Monoclinic ZrPt3Se8 from first principles

This crystal was derived from ZrPt3Te8 (P2/m; itself made from PtTe2 by substitution) by replacing Te by Se.

Method
Structure relaxed by PBE+D3(BJ) in the program VASP. Also run on that structure: r2SCAN+rVV10 (VASP).

Computing times, on virtual CPUs of a shared server
Method | k-points | One run
PBE+D3(BJ) (VASP) | 5×8×3 | 4.6 min on 1 CPU
r2SCAN+rVV10 (VASP) | 5×8×3 | 3.1 min on 6 CPUs
One run is the wall time to compute the 12-atom cell from scratch, at fixed geometry with those k-points, plus any analysis of its bands, orbitals and charges, which differs between methods.

A machine-learned potential finds that this structure, once disturbed, distorts and gains at least 11 meV per atom. The density of states is a broadened average over interpolated bands, and can be 20% or more from the value at the Fermi level itself.

Properties
Method | Formation energy (eV/atom) | Volume per atom (Å³) | Density of states within 0.4 eV of E_F (states/eV per atom)
PBE+D3(BJ) | −0.554 | 21.38 | 0.26
r2SCAN+rVV10 | n/a | n/a | 0.20

It has no band gap in PBE+D3(BJ), and the states at the Fermi level are mainly Se p and Pt d.

Structure
The crystal is monoclinic (P2/m). Its primitive cell in fractional coordinates:
a, b, c = 6.371, 3.751, 10.74 Å; α, β, γ = 90°, 90.78°, 90°
Zr 0.5 0.5 0.5
Se 0.3217 0 0.3541
Se 0.1664 0.5 0.1212
Se 0.3324 0 0.8769
Se 0.1493 0.5 0.6374
Se 0.8507 0.5 0.3626
Se 0.6676 0 0.1231
Se 0.8336 0.5 0.8788
Se 0.6783 0 0.6459
Pt 0 0 0
Pt 0 0 0.5
Pt 0.5 0.5 0